Relaxed structures: Zr4CN3

One point defect at a time was put into Zr4CN3: C vacancy; N vacancy; C-on-N antisite. The perfect cell has 32 atoms. Its lattice was held, and the atoms relaxed.

A neutral C vacancy in Zr4CN3 (Pm-3m), 32-atom cell, relaxed in PBEsol (VASP):
{"group": "Im-3m", "cell": {"a": 9.167}, "sites": [["C", "6b", 0, 0, 0.5], ["N", "24h", 0, 0.2486, 0.2486], ["Zr", "8c", 0.25, 0.25, 0.25], ["Zr", "12d", 0, 0.25, 0.5], ["Zr", "12e", 0, 0, 0.258]]}

A neutral C-on-N antisite in Zr4CN3 (Pm-3m), 32-atom cell, relaxed in PBEsol (VASP):
{"group": "I4/mmm", "cell": {"a": 9.167, "c": 9.167}, "sites": [["C", "2a", 0, 0, 0], ["C", "8h", 0.2491, 0.2491, 0.5], ["N", "2b", 0, 0, 0.5], ["N", "4c", 0, 0.5, 0], ["N", "16n", 0, 0.2508, 0.2506], ["Zr", "4d", 0, 0.5, 0.25], ["Zr", "4e", 0, 0, 0.248], ["Zr", "8f", 0.25, 0.25, 0.25], ["Zr", "8i", 0, 0.2489, 0], ["Zr", "8j", 0, 0.2502, 0.5]]}
